Computed properties of MgCu2SiS2Te2 (Fmm2)

MgCu2SiS2Te2 was built from MgCu2SiS2Se2 (Fmm2) by replacing Se by Te.

Method
We optimised the atoms and lattice with plane-wave HSE06 in VASP, keeping the symmetry. For comparison we relaxed it with r2SCAN (VASP) and the machine-learned potential MACE-MPA-0.

Computing times, on virtual CPUs of a shared Intel Xeon server
Method | k-points | One run
HSE06 (VASP) | 2×2×2 | 4.4 min on 1 CPU
r2SCAN (VASP) | 5×5×5 | 4.5 min on 2 CPUs
LAK (VASP) | 5×5×5 | 8.8 min on 2 CPUs
HSE12 (VASP) | 3×3×3 | 1.8 min on 16 CPUs
MACE-MPA-0 | n/a | under 1 s on 1 CPU
One run is the wall time to compute the 8-atom cell from scratch, at fixed geometry with those k-points, plus any analysis of its bands, orbitals and charges, which differs between methods. Semilocal runs correct the energies, forces and stresses of HSE06 (VASP) and HSE12 (VASP) for a coarse k-mesh, and a single run's time leaves them out.

Spin-orbit coupling is left out of the properties listed below, though the crystal holds Te. The formation energy's elemental references include the S8 molecule. The HSE06 k-mesh is coarse, which can put its gap about 0.1 eV off.

Structure
The crystal is orthorhombic (Fmm2). Its primitive cell in fractional coordinates:
a, b, c = 6.876, 6.839, 5.779 Å; α, β, γ = 65.42°, 64.74°, 49.84°
Mg 0.7939 0.7939 0.2061
Si 0.2742 0.2742 0.7258
S 0.6063 0.174 0.3937
S 0.174 0.6063 0.826
Cu 0.4902 0.4902 0.0098
Cu 0.9902 0.9902 0.5098
Te 0.3747 0.897 0.103
Te 0.897 0.3747 0.6253

Stability
At 0 K, PBEsol in the program Quantum ESPRESSO finds no imaginary vibration at the zone centre.

Properties
Property | Method and value
Band gap (eV) | HSE06 gives 1.48, r2SCAN gives 0.96
Formation energy (eV/atom) | HSE06 gives −0.575, r2SCAN gives −0.545, MACE-MPA-0 gives −0.460
Volume per atom (Å³) | HSE06 gives 22.99, r2SCAN gives 22.70, MACE-MPA-0 gives 23.40
Bulk modulus (GPa) | HSE06 gives 57, r2SCAN gives 62, MACE-MPA-0 gives 50
Harmonic-mean electron mass (m_e) | r2SCAN gives 0.283
Harmonic-mean hole mass (m_e) | r2SCAN gives 0.48

In HSE06 the gap is indirect; the valence edge is mainly Te p and Cu d. Local-orbital LDA in the program GPAW disagrees on the band gap, giving 0.43 eV.